Relaxed structures: MoFeIr2

Superlattices of MoFeIr2 and MoCoIr2 were built with (100) interfaces. Each has n planes of Fe and then n of Co, and n was varied. Each stands free: its atoms and lattice relaxed, so the two kinds of layer share one in-plane lattice. The two pure crystals are given unstrained, in the same structure.

MoFeIr2 (P4/mmm), relaxed in optPBE-vdW (VASP):
{"group": "P4/mmm", "cell": {"a": 3.82, "c": 3.814}, "sites": [["Fe", "1c", 0.5, 0.5, 0], ["Ir", "2e", 0, 0.5, 0.5], ["Mo", "1a", 0, 0, 0]]}

Mo2FeCoIr4 (Pmmm), 1 + 1 superlattice, relaxed in PBEsol (our DFT code):
{"group": "Pmmm", "cell": {"a": 3.744, "b": 3.77, "c": 7.546}, "sites": [["Co", "1g", 0, 0.5, 0.5], ["Fe", "1e", 0, 0.5, 0], ["Ir", "1b", 0.5, 0, 0], ["Ir", "1d", 0.5, 0, 0.5], ["Ir", "2t", 0.5, 0.5, 0.2493], ["Mo", "2q", 0, 0, 0.2479]]}

Mo2FeCoIr4 (Pmmm), 1 + 1 superlattice, relaxed in optPBE-vdW (VASP):
{"group": "Pmmm", "cell": {"a": 3.794, "b": 3.829, "c": 7.663}, "sites": [["Co", "1g", 0, 0.5, 0.5], ["Fe", "1e", 0, 0.5, 0], ["Ir", "1b", 0.5, 0, 0], ["Ir", "1d", 0.5, 0, 0.5], ["Ir", "2t", 0.5, 0.5, 0.2493], ["Mo", "2q", 0, 0, 0.2479]]}

Mo2FeCoIr4 (Pmmm), 1 + 1 superlattice, relaxed in HSE06 (our DFT code):
{"group": "Pmmm", "cell": {"a": 3.721, "b": 3.781, "c": 7.551}, "sites": [["Co", "1g", 0, 0.5, 0.5], ["Fe", "1e", 0, 0.5, 0], ["Ir", "1b", 0.5, 0, 0], ["Ir", "1d", 0.5, 0, 0.5], ["Ir", "2t", 0.5, 0.5, 0.2499], ["Mo", "2q", 0, 0, 0.2472]]}

Mo2FeCoIr4 (Pmmm), 2 + 2 superlattice, relaxed in r2SCAN (our DFT code):
{"group": "Pmmm", "cell": {"a": 3.751, "b": 3.79, "c": 15.176}, "sites": [["Co", "2r", 0, 0.5, 0.3761], ["Fe", "2r", 0, 0.5, 0.1262], ["Ir", "1f", 0.5, 0.5, 0], ["Ir", "1h", 0.5, 0.5, 0.5], ["Ir", "2s", 0.5, 0, 0.1249], ["Ir", "2s", 0.5, 0, 0.375], ["Ir", "2t", 0.5, 0.5, 0.2496], ["Mo", "1a", 0, 0, 0], ["Mo", "1c", 0, 0, 0.5], ["Mo", "2q", 0, 0, 0.2478]]}

Mo2FeCoIr4 (Pmmm), 2 + 2 superlattice, relaxed in PBEsol (our DFT code):
{"group": "Pmmm", "cell": {"a": 3.743, "b": 3.77, "c": 15.098}, "sites": [["Co", "2r", 0, 0.5, 0.3761], ["Fe", "2r", 0, 0.5, 0.1262], ["Ir", "1f", 0.5, 0.5, 0], ["Ir", "1h", 0.5, 0.5, 0.5], ["Ir", "2s", 0.5, 0, 0.1249], ["Ir", "2s", 0.5, 0, 0.375], ["Ir", "2t", 0.5, 0.5, 0.2495], ["Mo", "1a", 0, 0, 0], ["Mo", "1c", 0, 0, 0.5], ["Mo", "2q", 0, 0, 0.248]]}

Mo2FeCoIr4 (Pmmm), 2 + 2 superlattice, relaxed in optPBE-vdW (VASP):
{"group": "Pmmm", "cell": {"a": 3.793, "b": 3.829, "c": 15.332}, "sites": [["Co", "2r", 0, 0.5, 0.3761], ["Fe", "2r", 0, 0.5, 0.1262], ["Ir", "1f", 0.5, 0.5, 0], ["Ir", "1h", 0.5, 0.5, 0.5], ["Ir", "2s", 0.5, 0, 0.1249], ["Ir", "2s", 0.5, 0, 0.3749], ["Ir", "2t", 0.5, 0.5, 0.2495], ["Mo", "1a", 0, 0, 0], ["Mo", "1c", 0, 0, 0.5], ["Mo", "2q", 0, 0, 0.2479]]}

Mo2FeCoIr4 (Pmmm), 2 + 2 superlattice, relaxed in HSE06 (our DFT code):
{"group": "Pmmm", "cell": {"a": 3.718, "b": 3.779, "c": 15.118}, "sites": [["Co", "2r", 0, 0.5, 0.376], ["Fe", "2r", 0, 0.5, 0.1261], ["Ir", "1f", 0.5, 0.5, 0], ["Ir", "1h", 0.5, 0.5, 0.5], ["Ir", "2s", 0.5, 0, 0.125], ["Ir", "2s", 0.5, 0, 0.375], ["Ir", "2t", 0.5, 0.5, 0.2497], ["Mo", "1a", 0, 0, 0], ["Mo", "1c", 0, 0, 0.5], ["Mo", "2q", 0, 0, 0.2474]]}

MoCoIr2 (P4/mmm), relaxed in PBEsol (our DFT code):
{"group": "P4/mmm", "cell": {"a": 3.784, "c": 3.719}, "sites": [["Co", "1c", 0.5, 0.5, 0], ["Ir", "2e", 0, 0.5, 0.5], ["Mo", "1a", 0, 0, 0]]}

MoCoIr2 (P4/mmm), relaxed in optPBE-vdW (VASP):
{"group": "P4/mmm", "cell": {"a": 3.844, "c": 3.768}, "sites": [["Co", "1c", 0.5, 0.5, 0], ["Ir", "2e", 0, 0.5, 0.5], ["Mo", "1a", 0, 0, 0]]}

MoCoIr2 (P4/mmm), relaxed in HSE06 (our DFT code):
{"group": "P4/mmm", "cell": {"a": 3.794, "c": 3.689}, "sites": [["Co", "1c", 0.5, 0.5, 0], ["Ir", "2e", 0, 0.5, 0.5], ["Mo", "1a", 0, 0, 0]]}
